Relaxed structures: PdCu2Al3

Biaxial strain was applied to PdCu2Al3 in the (001) plane. Positive strain is tensile. The atoms and the rest of the lattice relaxed, so that the only stress is the imposed one.

PdCu2Al3 (P4/mmm), unstable to distortion according to a learned potential, relaxed in r2SCAN (VASP):
{"group": "P4/mmm", "cell": {"a": 3.05, "c": 8.617}, "sites": [["Al", "1d", 0.5, 0.5, 0.5], ["Al", "2h", 0.5, 0.5, 0.1728], ["Cu", "2g", 0, 0, 0.3393], ["Pd", "1a", 0, 0, 0]]}

PdCu2Al3 (P4/mmm), unstable to distortion according to a learned potential, relaxed in PBEsol (Quantum ESPRESSO):
{"group": "P4/mmm", "cell": {"a": 3.054, "c": 8.551}, "sites": [["Al", "1d", 0.5, 0.5, 0.5], ["Al", "2h", 0.5, 0.5, 0.1726], ["Cu", "2g", 0, 0, 0.3392], ["Pd", "1a", 0, 0, 0]]}

PdCu2Al3 (P4/mmm), unstable to distortion according to a learned potential, relaxed in r2SCAN-L (VASP):
{"group": "P4/mmm", "cell": {"a": 3.065, "c": 8.597}, "sites": [["Al", "1d", 0.5, 0.5, 0.5], ["Al", "2h", 0.5, 0.5, 0.1734], ["Cu", "2g", 0, 0, 0.3395], ["Pd", "1a", 0, 0, 0]]}

PdCu2Al3 (P4/mmm), -1.6% biaxial strain in the (001) plane, relaxed in r2SCAN (VASP):
{"group": "P4/mmm", "cell": {"a": 3.001, "c": 8.883}, "sites": [["Al", "1d", 0.5, 0.5, 0.5], ["Al", "2h", 0.5, 0.5, 0.1736], ["Cu", "2g", 0, 0, 0.3403], ["Pd", "1a", 0, 0, 0]]}

PdCu2Al3 (P4/mmm), -1.6% biaxial strain in the (001) plane, relaxed in PBEsol (Quantum ESPRESSO):
{"group": "P4/mmm", "cell": {"a": 3.005, "c": 8.795}, "sites": [["Al", "1d", 0.5, 0.5, 0.5], ["Al", "2h", 0.5, 0.5, 0.1734], ["Cu", "2g", 0, 0, 0.34], ["Pd", "1a", 0, 0, 0]]}

PdCu2Al3 (P4/mmm), -1.6% biaxial strain in the (001) plane, relaxed in r2SCAN-L (VASP):
{"group": "P4/mmm", "cell": {"a": 3.015, "c": 8.856}, "sites": [["Al", "1d", 0.5, 0.5, 0.5], ["Al", "2h", 0.5, 0.5, 0.1746], ["Cu", "2g", 0, 0, 0.341], ["Pd", "1a", 0, 0, 0]]}

PdCu2Al3 (P4/mmm), -0.8% biaxial strain in the (001) plane, relaxed in r2SCAN (VASP):
{"group": "P4/mmm", "cell": {"a": 3.025, "c": 8.74}, "sites": [["Al", "1d", 0.5, 0.5, 0.5], ["Al", "2h", 0.5, 0.5, 0.1733], ["Cu", "2g", 0, 0, 0.34], ["Pd", "1a", 0, 0, 0]]}

PdCu2Al3 (P4/mmm), -0.8% biaxial strain in the (001) plane, relaxed in PBEsol (Quantum ESPRESSO):
{"group": "P4/mmm", "cell": {"a": 3.03, "c": 8.647}, "sites": [["Al", "1d", 0.5, 0.5, 0.5], ["Al", "2h", 0.5, 0.5, 0.173], ["Cu", "2g", 0, 0, 0.3394], ["Pd", "1a", 0, 0, 0]]}

PdCu2Al3 (P4/mmm), -0.8% biaxial strain in the (001) plane, relaxed in r2SCAN-L (VASP):
{"group": "P4/mmm", "cell": {"a": 3.04, "c": 8.708}, "sites": [["Al", "1d", 0.5, 0.5, 0.5], ["Al", "2h", 0.5, 0.5, 0.1739], ["Cu", "2g", 0, 0, 0.3398], ["Pd", "1a", 0, 0, 0]]}

PdCu2Al3 (P4/mmm), +0.8% biaxial strain in the (001) plane, relaxed in r2SCAN (VASP):
{"group": "P4/mmm", "cell": {"a": 3.074, "c": 8.544}, "sites": [["Al", "1d", 0.5, 0.5, 0.5], ["Al", "2h", 0.5, 0.5, 0.1723], ["Cu", "2g", 0, 0, 0.3392], ["Pd", "1a", 0, 0, 0]]}

PdCu2Al3 (P4/mmm), +0.8% biaxial strain in the (001) plane, relaxed in PBEsol (Quantum ESPRESSO):
{"group": "P4/mmm", "cell": {"a": 3.079, "c": 8.474}, "sites": [["Al", "1d", 0.5, 0.5, 0.5], ["Al", "2h", 0.5, 0.5, 0.1723], ["Cu", "2g", 0, 0, 0.3392], ["Pd", "1a", 0, 0, 0]]}

PdCu2Al3 (P4/mmm), +0.8% biaxial strain in the (001) plane, relaxed in r2SCAN-L (VASP):
{"group": "P4/mmm", "cell": {"a": 3.089, "c": 8.517}, "sites": [["Al", "1d", 0.5, 0.5, 0.5], ["Al", "2h", 0.5, 0.5, 0.1731], ["Cu", "2g", 0, 0, 0.3395], ["Pd", "1a", 0, 0, 0]]}

PdCu2Al3 (P4/mmm), +1.6% biaxial strain in the (001) plane, relaxed in r2SCAN (VASP):
{"group": "P4/mmm", "cell": {"a": 3.099, "c": 8.476}, "sites": [["Al", "1d", 0.5, 0.5, 0.5], ["Al", "2h", 0.5, 0.5, 0.172], ["Cu", "2g", 0, 0, 0.3392], ["Pd", "1a", 0, 0, 0]]}

PdCu2Al3 (P4/mmm), +1.6% biaxial strain in the (001) plane, relaxed in PBEsol (Quantum ESPRESSO):
{"group": "P4/mmm", "cell": {"a": 3.103, "c": 8.406}, "sites": [["Al", "1d", 0.5, 0.5, 0.5], ["Al", "2h", 0.5, 0.5, 0.172], ["Cu", "2g", 0, 0, 0.3391], ["Pd", "1a", 0, 0, 0]]}

PdCu2Al3 (P4/mmm), +1.6% biaxial strain in the (001) plane, relaxed in r2SCAN-L (VASP):
{"group": "P4/mmm", "cell": {"a": 3.114, "c": 8.448}, "sites": [["Al", "1d", 0.5, 0.5, 0.5], ["Al", "2h", 0.5, 0.5, 0.1728], ["Cu", "2g", 0, 0, 0.3395], ["Pd", "1a", 0, 0, 0]]}

PdCu2Al3 (P4/mmm), +1.6% biaxial strain in the (001) plane, other dimensions held, relaxed in r2SCAN (VASP):
{"group": "P4/mmm", "cell": {"a": 3.099, "c": 8.617}, "sites": [["Al", "1d", 0.5, 0.5, 0.5], ["Al", "2h", 0.5, 0.5, 0.1718], ["Cu", "2g", 0, 0, 0.3391], ["Pd", "1a", 0, 0, 0]]}

PdCu2Al3 (P4/mmm), +1.6% biaxial strain in the (001) plane, other dimensions held, relaxed in PBEsol (Quantum ESPRESSO):
{"group": "P4/mmm", "cell": {"a": 3.103, "c": 8.551}, "sites": [["Al", "1d", 0.5, 0.5, 0.5], ["Al", "2h", 0.5, 0.5, 0.1718], ["Cu", "2g", 0, 0, 0.3392], ["Pd", "1a", 0, 0, 0]]}

PdCu2Al3 (P4/mmm), +1.6% biaxial strain in the (001) plane, other dimensions held, relaxed in r2SCAN-L (VASP):
{"group": "P4/mmm", "cell": {"a": 3.114, "c": 8.597}, "sites": [["Al", "1d", 0.5, 0.5, 0.5], ["Al", "2h", 0.5, 0.5, 0.1726], ["Cu", "2g", 0, 0, 0.3395], ["Pd", "1a", 0, 0, 0]]}
